Relaxed structures: Sn3Ge5

In Sn3Ge5, every Sn atom was replaced by Si or Pb. Each began in the structure of Sn3Ge5, and the atoms and the lattice relaxed within its symmetry.

Si3Ge5 (Pm), relaxed in PBEsol (GPAW):
{"group": "Pm", "cell": {"a": 6.822, "b": 3.945, "c": 12.942, "beta": 90.02}, "sites": [["Ge", "1a", 0.3334, 0, 0.844], ["Ge", "1a", 0.6673, 0, 0.1582], ["Ge", "1a", 0.9991, 0, 0.5934], ["Ge", "1a", 0.9993, 0, 0.0898], ["Ge", "1b", 0.162, 0.5, 0.3458], ["Ge", "1b", 0.166, 0.5, 0.1552], ["Ge", "1b", 0.5005, 0.5, 0.5961], ["Ge", "1b", 0.5009, 0.5, 0.0911], ["Ge", "1b", 0.504, 0.5, 0.4066], ["Ge", "1b", 0.8338, 0.5, 0.8435], ["Si", "1a", 0.3326, 0, 0.6563], ["Si", "1a", 0.6708, 0, 0.3455], ["Si", "1a", 0.9958, 0, 0.4072], ["Si", "1a", 0.9997, 0, 0.9051], ["Si", "1b", 0.5006, 0.5, 0.9057], ["Si", "1b", 0.834, 0.5, 0.6564]]}

Pb3Ge5 (Pm), relaxed in r2SCAN (VASP):
{"group": "Pm", "cell": {"a": 7.561, "b": 4.357, "c": 14.403, "beta": 90.37}, "sites": [["Ge", "1a", 0.0009, 0, 0.5905], ["Ge", "1a", 0.0062, 0, 0.1072], ["Ge", "1a", 0.3342, 0, 0.8454], ["Ge", "1a", 0.6682, 0, 0.1492], ["Ge", "1b", 0.1754, 0.5, 0.1599], ["Ge", "1b", 0.1846, 0.5, 0.3359], ["Ge", "1b", 0.4797, 0.5, 0.4074], ["Ge", "1b", 0.4902, 0.5, 0.5777], ["Ge", "1b", 0.5023, 0.5, 0.1026], ["Ge", "1b", 0.8315, 0.5, 0.8449], ["Pb", "1a", 0.0014, 0, 0.9144], ["Pb", "1a", 0.0156, 0, 0.4041], ["Pb", "1a", 0.3348, 0, 0.6554], ["Pb", "1a", 0.6505, 0, 0.3397], ["Pb", "1b", 0.4999, 0.5, 0.9134], ["Pb", "1b", 0.8246, 0.5, 0.6521]]}

Pb3Ge5 (Pm), relaxed in PBE (CP2K):
{"group": "Pm", "cell": {"a": 7.685, "b": 4.437, "c": 14.613, "beta": 90.35}, "sites": [["Ge", "1a", 0.0006, 0, 0.5906], ["Ge", "1a", 0.0064, 0, 0.107], ["Ge", "1a", 0.3344, 0, 0.8458], ["Ge", "1a", 0.6679, 0, 0.149], ["Ge", "1b", 0.1752, 0.5, 0.1597], ["Ge", "1b", 0.1846, 0.5, 0.3363], ["Ge", "1b", 0.4803, 0.5, 0.4076], ["Ge", "1b", 0.4898, 0.5, 0.5784], ["Ge", "1b", 0.5023, 0.5, 0.1023], ["Ge", "1b", 0.8319, 0.5, 0.8451], ["Pb", "1a", 0.0011, 0, 0.9144], ["Pb", "1a", 0.0163, 0, 0.4042], ["Pb", "1a", 0.3343, 0, 0.6551], ["Pb", "1a", 0.6498, 0, 0.3398], ["Pb", "1b", 0.5, 0.5, 0.9131], ["Pb", "1b", 0.8249, 0.5, 0.6516]]}

Pb3Ge5 (Pm), held on the lattice of Sn3Ge5, relaxed in PBEsol (GPAW):
{"group": "Pm", "cell": {"a": 7.336, "b": 4.251, "c": 13.9, "beta": 90.03}, "sites": [["Ge", "1a", 0.198, 0, 0.6769], ["Ge", "1a", 0.3048, 0, 0.8527], ["Ge", "1a", 0.642, 0, 0.1668], ["Ge", "1a", 0.9649, 0, 0.0983], ["Ge", "1b", 0.0418, 0.5, 0.3185], ["Ge", "1b", 0.1395, 0.5, 0.1454], ["Ge", "1b", 0.358, 0.5, 0.4084], ["Ge", "1b", 0.362, 0.5, 0.5934], ["Ge", "1b", 0.4819, 0.5, 0.1096], ["Ge", "1b", 0.9886, 0.5, 0.7354], ["Pb", "1a", 0.0619, 0, 0.4565], ["Pb", "1a", 0.6196, 0, 0.712], ["Pb", "1a", 0.624, 0, 0.3691], ["Pb", "1a", 0.9112, 0, 0.8962], ["Pb", "1b", 0.5382, 0.5, 0.91], ["Pb", "1b", 0.7635, 0.5, 0.5508]]}
